Tetragonal TiNbRu2 from first principles

TiNbRu2 was derived from TiMoRu2 (Pmmm; itself made from TaRu by substitution) by replacing Mo by Nb.

Method
Structure relaxed by PBEsol in the program GPAW. Relaxed separately: the machine-learned potential MACE-MPA-0 and PBE (VASP).

Computing times, on virtual CPUs of a shared server
Method | k-points | One run
PBEsol (GPAW) | 14×14×6 | 2.8 min on 2 CPUs
PBE (VASP) | 14×14×6 | not given
MACE-MPA-0 | n/a | under 1 s on 1 CPU
One run is the wall time to compute the 4-atom cell from scratch, at fixed geometry with those k-points, plus any analysis of its bands, orbitals and charges, which differs between methods.

The density of states is a broadened average over interpolated bands, and can be 20% or more from the value at the Fermi level itself. The Fermi velocity is from interpolated bands, which at times puts it 10 to 20% too low.

Structure
The crystal is tetragonal (P4/mmm). Its primitive cell in fractional coordinates:
a, b, c = 3.053, 3.053, 6.328 Å; α, β, γ = 90°, 90°, 90°
Ti 0.5 0.5 0.5
Nb 0.5 0.5 0
Ru 0 0 0.7364
Ru 0 0 0.2636

Properties
Property | PBEsol | MACE-MPA-0 | PBE
Formation energy (eV/atom) | −0.470 | −0.492 | −0.459
Volume per atom (Å³) | 14.75 | 15.27 | 15.29
Bulk modulus (GPa) | n/a | 221 | n/a
Density of states at E_F (states/eV per atom) | 0.78 | n/a | 0.82
Mean Fermi velocity (10⁵ m/s) | 3.5 | n/a | 3.4

It has no band gap in PBEsol, and the states at the Fermi level are mainly Ru d and Nb d.

Stability
At 0 K, MACE-MPA-0 finds no imaginary vibration in a supercell of 16 atoms.